Relaxed structures: GeSb2Te4

In GeSb2Te4, one Sb atom in 8 was replaced by Cd or Bi. All runs used one cell of 28 atoms, in which the atoms and the lattice relaxed.

Cd substituting for Sb in GeSb2Te4 (R-3m), 1 in 8, relaxed in PBEsol (VASP):
{"group": "R3m", "cell": {"a": 8.39, "c": 39.495}, "sites": [["Cd", "3a", 0, 0, 0.8594], ["Ge", "3a", 0, 0, 0.0017], ["Ge", "9b", 0.0009, 0.5004, 0.9991], ["Sb", "3a", 0, 0, 0.1409], ["Sb", "9b", 0.1674, 0.3348, 0.1918], ["Sb", "9b", 0.1738, 0.3475, 0.475], ["Te", "3a", 0, 0, 0.2951], ["Te", "3a", 0, 0, 0.4326], ["Te", "3a", 0, 0, 0.5718], ["Te", "3a", 0, 0, 0.7096], ["Te", "9b", 0.0009, 0.5005, 0.5673], ["Te", "9b", 0.1667, 0.3334, 0.7617], ["Te", "9b", 0.1673, 0.3345, 0.0423], ["Te", "9b", 0.1675, 0.335, 0.6258]]}

Bi substituting for Sb in GeSb2Te4 (R-3m), 1 in 8, relaxed in PBEsol (VASP):
{"group": "R3m", "cell": {"a": 8.501, "c": 39.027}, "sites": [["Bi", "3a", 0, 0, 0.1421], ["Ge", "3a", 0, 0, 0.0014], ["Ge", "9b", 0.0007, 0.5003, 0.9997], ["Sb", "3a", 0, 0, 0.8586], ["Sb", "9b", 0.1675, 0.3349, 0.4747], ["Sb", "9b", 0.1698, 0.3396, 0.1933], ["Te", "3a", 0, 0, 0.2907], ["Te", "3a", 0, 0, 0.4301], ["Te", "3a", 0, 0, 0.574], ["Te", "3a", 0, 0, 0.7058], ["Te", "9b", 0.0047, 0.5024, 0.4292], ["Te", "9b", 0.1667, 0.3334, 0.904], ["Te", "9b", 0.167, 0.3339, 0.0405], ["Te", "9b", 0.1674, 0.3348, 0.6245]]}
